Relaxed structures: ScIn2Te2S2

In ScIn2Te2S2, every Sc atom was replaced by Al, Y or Lu. Each began in the structure of ScIn2Te2S2, and the atoms and the lattice relaxed within its symmetry.

ScIn2Te2S2 (Cm), relaxed in r2SCAN:
{"group": "Cm", "cell": {"a": 13.54, "b": 3.974, "c": 7.119, "beta": 98.37}, "sites": [["In", "2a", 0.0057, 0, 0.9989], ["In", "2a", 0.2484, 0, 0.7652], ["S", "2a", 0.1361, 0.5, 0.9023], ["S", "2a", 0.3568, 0, 0.1135], ["Sc", "2a", 0.2536, 0.5, 0.2211], ["Te", "2a", 0.1257, 0, 0.3752], ["Te", "2a", 0.3737, 0.5, 0.6237]]}

ScIn2Te2S2 (Cm), relaxed in r2SCAN+SOC:
{"group": "Cm", "cell": {"a": 13.571, "b": 3.972, "c": 7.123, "beta": 98.43}, "sites": [["In", "2a", 0.0057, 0, 0.9989], ["In", "2a", 0.2483, 0, 0.7658], ["S", "2a", 0.1364, 0.5, 0.9023], ["S", "2a", 0.3566, 0, 0.1138], ["Sc", "2a", 0.2537, 0.5, 0.2204], ["Te", "2a", 0.126, 0, 0.3753], ["Te", "2a", 0.3733, 0.5, 0.6235]]}

ScIn2Te2S2 (Cm), relaxed in HISS:
{"group": "Cm", "cell": {"a": 13.63, "b": 3.968, "c": 7.078, "beta": 99.05}, "sites": [["In", "2a", 0.25, 0.5, 0.2318], ["In", "2a", 0.4897, 0.5, 0.0051], ["S", "2a", 0.147, 0.5, 0.8861], ["S", "2a", 0.3639, 0, 0.1015], ["Sc", "2a", 0.2472, 0, 0.7802], ["Te", "2a", 0.1287, 0, 0.3701], ["Te", "2a", 0.3734, 0.5, 0.6252]]}

AlIn2Te2S2 (Cm), unstable to distortion according to a learned potential, relaxed in PBEsol:
{"group": "Cm", "cell": {"a": 13.111, "b": 3.864, "c": 6.839, "beta": 96.94}, "sites": [["Al", "2a", 0.2425, 0.5, 0.2227], ["In", "2a", 0.2567, 0, 0.7646], ["In", "2a", 0.4972, 0.5, 0.9994], ["S", "2a", 0.1391, 0.5, 0.911], ["S", "2a", 0.3537, 0, 0.1237], ["Te", "2a", 0.127, 0, 0.3805], ["Te", "2a", 0.3838, 0.5, 0.5983]]}

AlIn2Te2S2 (Cm), unstable to distortion according to a learned potential, relaxed in HSE06:
{"group": "Cm", "cell": {"a": 13.338, "b": 3.893, "c": 6.902, "beta": 97.21}, "sites": [["Al", "2a", 0.2581, 0, 0.7825], ["In", "2a", 0.0013, 0, 0.0003], ["In", "2a", 0.2432, 0.5, 0.2335], ["S", "2a", 0.1492, 0.5, 0.8771], ["S", "2a", 0.3595, 0, 0.0903], ["Te", "2a", 0.1197, 0, 0.3928], ["Te", "2a", 0.3689, 0.5, 0.6236]]}

AlIn2Te2S2 (Cm), unstable to distortion according to a learned potential, relaxed in HISS:
{"group": "Cm", "cell": {"a": 13.295, "b": 3.877, "c": 6.879, "beta": 97.27}, "sites": [["Al", "2a", 0.2581, 0, 0.7838], ["In", "2a", 0.2432, 0.5, 0.2341], ["In", "2a", 0.5, 0.5, 0.0008], ["S", "2a", 0.1504, 0.5, 0.8778], ["S", "2a", 0.36, 0, 0.0906], ["Te", "2a", 0.1195, 0, 0.3895], ["Te", "2a", 0.3688, 0.5, 0.6234]]}

YIn2Te2S2 (Cm), unstable to distortion according to a learned potential, relaxed in PBEsol:
{"group": "Cm", "cell": {"a": 13.233, "b": 4.036, "c": 7.256, "beta": 98.69}, "sites": [["In", "2a", 0.0101, 0, 0], ["In", "2a", 0.246, 0, 0.7601], ["S", "2a", 0.1304, 0.5, 0.895], ["S", "2a", 0.3639, 0, 0.1015], ["Te", "2a", 0.116, 0, 0.3815], ["Te", "2a", 0.3768, 0.5, 0.6345], ["Y", "2a", 0.2567, 0.5, 0.2273]]}

YIn2Te2S2 (Cm), unstable to distortion according to a learned potential, relaxed in HSE06:
{"group": "Cm", "cell": {"a": 13.639, "b": 4.111, "c": 7.315, "beta": 100.52}, "sites": [["In", "2a", 0.0177, 0, 0.9931], ["In", "2a", 0.2471, 0, 0.7643], ["S", "2a", 0.1293, 0.5, 0.892], ["S", "2a", 0.3575, 0, 0.1024], ["Te", "2a", 0.1198, 0, 0.3768], ["Te", "2a", 0.3713, 0.5, 0.6461], ["Y", "2a", 0.2574, 0.5, 0.2253]]}

LuIn2Te2S2 (Cm), unstable to distortion according to a learned potential, relaxed in PBEsol:
{"group": "Cm", "cell": {"a": 13.304, "b": 4.0, "c": 7.136, "beta": 98.19}, "sites": [["In", "2a", 0.0086, 0, 0], ["In", "2a", 0.249, 0, 0.7612], ["Lu", "2a", 0.2532, 0.5, 0.2243], ["S", "2a", 0.1322, 0.5, 0.896], ["S", "2a", 0.3609, 0, 0.109], ["Te", "2a", 0.1181, 0, 0.3828], ["Te", "2a", 0.3779, 0.5, 0.6267]]}

LuIn2Te2S2 (Cm), unstable to distortion according to a learned potential, relaxed in r2SCAN+SOC:
{"group": "Cm", "cell": {"a": 13.598, "b": 4.054, "c": 7.215, "beta": 99.14}, "sites": [["In", "2a", 0.0118, 0, 0.9965], ["In", "2a", 0.2483, 0, 0.7628], ["Lu", "2a", 0.2547, 0.5, 0.224], ["S", "2a", 0.1327, 0.5, 0.8964], ["S", "2a", 0.3573, 0, 0.108], ["Te", "2a", 0.121, 0, 0.3792], ["Te", "2a", 0.3742, 0.5, 0.6331]]}

LuIn2Te2S2 (Cm), unstable to distortion according to a learned potential, relaxed in HSE06:
{"group": "Cm", "cell": {"a": 13.711, "b": 4.074, "c": 7.22, "beta": 100.03}, "sites": [["In", "2a", 0.0164, 0, 0.993], ["In", "2a", 0.2493, 0, 0.7652], ["Lu", "2a", 0.2544, 0.5, 0.2229], ["S", "2a", 0.1313, 0.5, 0.8926], ["S", "2a", 0.3552, 0, 0.108], ["Te", "2a", 0.1216, 0, 0.3784], ["Te", "2a", 0.3718, 0.5, 0.6399]]}

LuIn2Te2S2 (Cm), unstable to distortion according to a learned potential, relaxed in HISS:
{"group": "Cm", "cell": {"a": 13.847, "b": 4.097, "c": 7.165, "beta": 101.34}, "sites": [["In", "2a", 0.2468, 0.5, 0.235], ["In", "2a", 0.4752, 0.5, 0.0152], ["Lu", "2a", 0.2478, 0, 0.775], ["S", "2a", 0.1515, 0.5, 0.8882], ["S", "2a", 0.3713, 0, 0.1112], ["Te", "2a", 0.1272, 0, 0.3545], ["Te", "2a", 0.3802, 0.5, 0.6208]]}

YIn2Te2S2 (Cm), held on the lattice of ScIn2Te2S2, relaxed in r2SCAN:
{"group": "Cm", "cell": {"a": 13.542, "b": 3.975, "c": 7.119, "beta": 98.39}, "sites": [["In", "2a", 0.0099, 0, 0.9992], ["In", "2a", 0.2477, 0, 0.7579], ["S", "2a", 0.1308, 0.5, 0.8916], ["S", "2a", 0.3639, 0, 0.1032], ["Te", "2a", 0.1142, 0, 0.3852], ["Te", "2a", 0.3789, 0.5, 0.6324], ["Y", "2a", 0.2547, 0.5, 0.2305]]}

YIn2Te2S2 (Cm), held on the lattice of ScIn2Te2S2, relaxed in PBEsol:
{"group": "Cm", "cell": {"a": 13.304, "b": 3.92, "c": 7.028, "beta": 97.64}, "sites": [["In", "2a", 0.0083, 0, 0.0014], ["In", "2a", 0.2503, 0, 0.7573], ["S", "2a", 0.1303, 0.5, 0.8892], ["S", "2a", 0.3656, 0, 0.107], ["Te", "2a", 0.1109, 0, 0.3908], ["Te", "2a", 0.3832, 0.5, 0.6247], ["Y", "2a", 0.2514, 0.5, 0.2297]]}

YIn2Te2S2 (Cm), held on the lattice of ScIn2Te2S2, relaxed in HSE06:
{"group": "Cm", "cell": {"a": 13.763, "b": 3.973, "c": 7.121, "beta": 99.37}, "sites": [["In", "2a", 0.2514, 0.5, 0.2383], ["In", "2a", 0.4866, 0.5, 0.0036], ["S", "2a", 0.1392, 0.5, 0.8954], ["S", "2a", 0.3693, 0, 0.1115], ["Te", "2a", 0.1244, 0, 0.3626], ["Te", "2a", 0.3836, 0.5, 0.6163], ["Y", "2a", 0.2456, 0, 0.7723]]}

YIn2Te2S2 (Cm), held on the lattice of ScIn2Te2S2, relaxed in HISS:
{"group": "Cm", "cell": {"a": 13.636, "b": 3.973, "c": 7.077, "beta": 99.13}, "sites": [["In", "2a", 0.2506, 0.5, 0.2402], ["In", "2a", 0.4852, 0.5, 0.0048], ["S", "2a", 0.1403, 0.5, 0.8981], ["S", "2a", 0.3701, 0, 0.1105], ["Te", "2a", 0.1228, 0, 0.3618], ["Te", "2a", 0.3853, 0.5, 0.6149], ["Y", "2a", 0.2457, 0, 0.7697]]}
